Crystal record: TeCrO6 (Pm)

This crystal was built from WCrO6 (Pm; itself made from CrO3 by substitution) by replacing W by Te.

We optimised the atoms and lattice with plane-wave PBE+D3(BJ) in VASP, keeping the symmetry. We then ran G0W0@PBE (VASP) on the result. For comparison we relaxed it with LDA+U (our DFT code; an effective U of 3 eV on Cr d and 3 eV on Mo d (orthogonalised atomic orbitals)).

Computing times, on virtual CPUs of a shared Intel Xeon (Granite Rapids) server
Method | k-points | One run
PBE+D3(BJ) (VASP) | 7×4×5 | not given
LDA+U (our DFT code) | 7×4×5 | 42 s on 1 CPU
r2SCAN+rVV10 (our DFT code) | 7×4×5 | 94 s on 1 CPU
HSEsol (our DFT code) | 4×2×3 | 3.4 min on 1 CPU
G0W0@PBE (VASP) | 3×2×2 | not given
One run is the wall time to compute the 8-atom cell from scratch, at fixed geometry with those k-points, plus any analysis of its bands, orbitals and charges, which differs between methods.

The G0W0@PBE k-mesh misses a band edge, which was reached by a step of 0.09 eV along the PBE+D3(BJ) bands. The properties listed below are for a state with no moment on Cr. Spin-orbit coupling is left out of the properties listed below, though the crystal holds Te.

Monoclinic, Pm (No. 6), with a = 3.867 Å, b = 6.124 Å, c = 5.204 Å, β = 111.3°
O 1b (0.528, 1/2, 0.926), 1a (0.780, 0, 0.366), 1a (0.513, 0, 0.832), 1b (0.814, 1/2, 0.492), 2c (0.126, 0.244, 0.096)
Cr 1a (0.881, 0, 0.098)
Te 1b (0.999, 1/2, 0.863)

Property | PBE+D3(BJ) | G0W0@PBE | LDA+U
Band gap (eV) | 0.82 | 2.53 | 1.03
Formation energy (eV/atom) | −1.080 | n/a | n/a
Volume per atom (Å³) | 14.35 | n/a | 13.35
Harmonic-mean electron mass (m_e) | 0.954 | n/a | 0.986
Harmonic-mean hole mass (m_e) | n/a | n/a | 5.16

In PBE+D3(BJ) the gap is indirect; the valence edge is mainly O p; the conduction edge is mainly O p and Cr d. In our DFT code, PBE+D3(BJ) gives a band gap of 0.90 eV.

At 0 K, PBE+D3(BJ) in our DFT code finds almost no stiffness against one strain.